Relaxed structures: CoSeCl

In CoSeCl, every Se atom was replaced by S or Te. Each began in the structure of CoSeCl, and the atoms and the lattice relaxed within its symmetry.

CoSeCl (C2/m), relaxed in rVV10 (our DFT code):
{"group": "C2/m", "cell": {"a": 12.403, "b": 3.411, "c": 6.142, "beta": 117.01}, "sites": [["Cl", "4i", 0.1316, 0, 0.4667], ["Co", "4i", 0.2487, 0, 0.2464], ["Se", "4i", 0.1386, 0.5, 0.9747]]}

CoSeCl (C2/m), relaxed in LDA (CP2K):
{"group": "C2/m", "cell": {"a": 11.891, "b": 3.312, "c": 5.966, "beta": 117.15}, "sites": [["Cl", "4i", 0.1322, 0, 0.4684], ["Co", "4i", 0.2494, 0, 0.2506], ["Se", "4i", 0.138, 0.5, 0.9752]]}

CoSCl (C2/m), relaxed in r2SCAN+rVV10 (our DFT code) (doubtful):
{"group": "C2/m", "cell": {"a": 12.423, "b": 3.234, "c": 5.839, "beta": 116.32}, "sites": [["Cl", "4i", 0.1323, 0, 0.4652], ["Co", "4i", 0.2484, 0, 0.2386], ["S", "4i", 0.1476, 0.5, 0.9802]]}

CoSCl (C2/m), relaxed in rVV10 (our DFT code):
{"group": "C2/m", "cell": {"a": 12.288, "b": 3.29, "c": 5.968, "beta": 117.31}, "sites": [["Cl", "4i", 0.1281, 0, 0.4586], ["Co", "4i", 0.2479, 0, 0.2359], ["S", "4i", 0.1456, 0.5, 0.978]]}

CoSCl (C2/m), relaxed in LDA (CP2K):
{"group": "C2/m", "cell": {"a": 11.782, "b": 3.191, "c": 5.801, "beta": 117.52}, "sites": [["Cl", "4i", 0.1279, 0, 0.4584], ["Co", "4i", 0.2483, 0, 0.2389], ["S", "4i", 0.1449, 0.5, 0.9779]]}

CoTeCl (C2/m), relaxed in rVV10 (our DFT code):
{"group": "C2/m", "cell": {"a": 12.963, "b": 3.584, "c": 6.416, "beta": 117.89}, "sites": [["Cl", "4i", 0.1376, 0, 0.4706], ["Co", "4i", 0.2488, 0, 0.2581], ["Te", "4i", 0.1334, 0.5, 0.9655]]}

CoTeCl (C2/m), relaxed in LDA (CP2K):
{"group": "C2/m", "cell": {"a": 12.548, "b": 3.488, "c": 6.215, "beta": 117.99}, "sites": [["Cl", "4i", 0.1405, 0, 0.4754], ["Co", "4i", 0.2495, 0, 0.2632], ["Te", "4i", 0.1318, 0.5, 0.9648]]}

CoTeCl (P-1), held on the lattice of CoSeCl, relaxed in r2SCAN+rVV10 (our DFT code):
{"group": "P-1", "cell": {"a": 3.341, "b": 6.001, "c": 6.493, "alpha": 64.94, "beta": 75.09, "gamma": 90.0}, "sites": [["Cl", "2i", 0.1318, 0.4703, 0.7362], ["Co", "2i", 0.2488, 0.265, 0.5026], ["Te", "2i", 0.3712, 0.0383, 0.2573]]}

CoTeCl (P-1), held on the lattice of CoSeCl, relaxed in rVV10 (our DFT code):
{"group": "P-1", "cell": {"a": 3.411, "b": 6.144, "c": 6.434, "alpha": 115.97, "beta": 105.37, "gamma": 90.0}, "sites": [["Cl", "2i", 0.1287, 0.4671, 0.2576], ["Co", "2i", 0.2479, 0.2623, 0.4957], ["Te", "2i", 0.374, 0.0415, 0.748]]}

CoTeCl (P-1), held on the lattice of CoSeCl, relaxed in LDA (CP2K):
{"group": "P-1", "cell": {"a": 3.314, "b": 5.967, "c": 6.169, "alpha": 116.09, "beta": 105.58, "gamma": 90.0}, "sites": [["Cl", "2i", 0.1299, 0.4715, 0.2598], ["Co", "2i", 0.2483, 0.2675, 0.4969], ["Te", "2i", 0.3772, 0.0435, 0.7542]]}
